Relaxed structures: Sr2Au3ZnGa4

One point defect at a time was put into Sr2Au3ZnGa4: Au-on-Zn antisite; Sr vacancy. The perfect cell has 40 atoms. Its lattice was held, and the atoms relaxed.

Sr2Au3ZnGa4 (P-4m2), relaxed in r2SCAN:
{"group": "P-4m2", "cell": {"a": 4.454, "c": 10.618}, "sites": [["Au", "1a", 0, 0, 0], ["Au", "2g", 0, 0.5, 0.3704], ["Ga", "1c", 0.5, 0.5, 0.5], ["Ga", "1d", 0, 0, 0.5], ["Ga", "2g", 0, 0.5, 0.1278], ["Sr", "2g", 0, 0.5, 0.7511], ["Zn", "1b", 0.5, 0.5, 0]]}

A neutral Au-on-Zn antisite in Sr2Au3ZnGa4 (P-4m2), 40-atom cell, relaxed in r2SCAN:
{"group": "I-4m2", "cell": {"a": 8.909, "c": 21.236}, "sites": [["Au", "2a", 0, 0, 0], ["Au", "8g", 0.2463, 0.2463, 0.5], ["Au", "8i", 0, 0.2494, 0.3139], ["Au", "8i", 0, 0.25, 0.8161], ["Ga", "2c", 0, 0.5, 0.25], ["Ga", "2d", 0, 0.5, 0.75], ["Ga", "4e", 0, 0, 0.2491], ["Ga", "8h", 0.2487, 0.2513, 0.75], ["Ga", "8i", 0, 0.2502, 0.4348], ["Ga", "8i", 0, 0.2539, 0.9377], ["Sr", "8i", 0, 0.2496, 0.6249], ["Sr", "8i", 0, 0.2503, 0.1247], ["Zn", "2b", 0, 0, 0.5], ["Zn", "4f", 0, 0.5, 0.002]]}

A neutral Au-on-Zn antisite in Sr2Au3ZnGa4 (P-4m2), 40-atom cell, relaxed in PBEsol:
{"group": "F222", "cell": {"a": 12.498, "b": 12.499, "c": 21.125}, "sites": [["Au", "4d", 0.25, 0.25, 0.75], ["Au", "8i", 0.25, 0.003, 0.25], ["Au", "8j", 0.003, 0.25, 0.25], ["Au", "16k", 0.125, 0.125, 0.5664], ["Au", "16k", 0.1253, 0.1253, 0.0645], ["Ga", "4a", 0, 0, 0], ["Ga", "4b", 0, 0, 0.5], ["Ga", "8e", 0.2488, 0, 0.5], ["Ga", "8f", 0, 0.2488, 0.5], ["Ga", "8h", 0.25, 0.25, 0.5009], ["Ga", "16k", 0.1231, 0.1231, 0.6871], ["Ga", "16k", 0.1249, 0.1249, 0.1847], ["Sr", "16k", 0.1248, 0.1248, 0.8747], ["Sr", "16k", 0.1252, 0.1252, 0.3749], ["Zn", "4c", 0.25, 0.25, 0.25], ["Zn", "8g", 0, 0, 0.2482]]}

A neutral Sr vacancy in Sr2Au3ZnGa4 (P-4m2), 40-atom cell, relaxed in r2SCAN:
39
Lattice="8.9085 0 0 0 8.9085 0 4.4543 -4.4543 10.6181" pbc="T T T"
Au 4.459 0.058 0.012
Zn 2.304 2.233 0.015
Zn 6.604 2.222 0.015
Au 4.449 4.396 0.012
Au 0.001 4.575 0
Zn 2.029 6.68 0.043
Zn 6.88 6.683 0.043
Au 8.907 8.788 0
Ga 2.21 -0.008 1.363
Ga 6.702 -0.013 1.372
Ga 2.206 4.467 1.372
Ga 6.699 4.463 1.363
Sr 8.908 2.227 2.581
Sr 4.454 6.681 2.574
Sr 4.454 2.227 2.71
Au 2.226 0.002 3.922
Au 6.683 0.002 3.931
Au 2.226 4.452 3.931
Au 6.683 4.452 3.922
Ga 4.452 -0.089 5.304
Ga 8.911 0.015 5.274
Ga 6.773 2.23 5.308
Ga 11.044 2.224 5.308
Ga 8.906 4.44 5.274
Ga 4.457 4.543 5.304
Ga 2.237 6.684 5.266
Ga 6.671 6.679 5.266
Au 4.454 2.227 6.52
Au 8.909 -2.227 6.626
Au 4.454 -2.227 6.804
Au 8.909 2.227 6.816
Sr 6.684 -0.006 7.969
Sr 11.132 -0.006 7.974
Sr 6.685 4.461 7.974
Sr 11.133 4.46 7.969
Ga 4.454 2.227 9.082
Ga 8.908 -2.227 9.205
Ga 4.454 -2.227 9.41
Ga 8.909 2.227 9.414

A neutral Sr vacancy in Sr2Au3ZnGa4 (P-4m2), 40-atom cell, relaxed in PBEsol:
39
Lattice="8.8376 0.0003 0 0.0003 8.8376 0 4.4187 -4.4187 10.5624" pbc="T T T"
Au 4.424 0.066 0.019
Zn 2.295 2.215 0.017
Zn 6.542 2.204 0.017
Au 4.414 4.353 0.019
Zn 2.022 6.627 0.028
Zn 6.816 6.63 0.028
Ga 2.189 -0.01 1.36
Ga 6.653 -0.015 1.37
Ga 2.185 4.434 1.37
Ga 6.649 4.429 1.36
Sr 8.838 2.21 2.562
Sr 4.419 6.628 2.56
Sr 4.419 2.21 2.7
Au 2.209 0.002 3.894
Au 6.629 0.003 3.903
Au 2.209 4.416 3.903
Au 6.629 4.417 3.894
Ga 2.228 6.631 5.244
Ga 6.61 6.626 5.244
Ga 4.416 -0.092 5.278
Ga 8.84 0.023 5.252
Ga 6.723 2.212 5.28
Ga 10.952 2.207 5.28
Ga 8.835 4.396 5.252
Ga 4.422 4.511 5.278
Au 4.419 2.21 6.485
Au 8.838 -2.209 6.594
Au 4.419 -2.209 6.788
Au 8.838 2.21 6.799
Sr 6.632 -0.005 7.927
Sr 11.043 -0.006 7.932
Sr 6.632 4.425 7.932
Sr 11.044 4.425 7.927
Ga 4.419 2.21 9.019
Ga 8.838 -2.209 9.14
Ga 4.419 -2.209 9.363
Ga 8.838 2.21 9.368
Au 4.42 0.121 10.555
Au 4.418 4.298 10.555
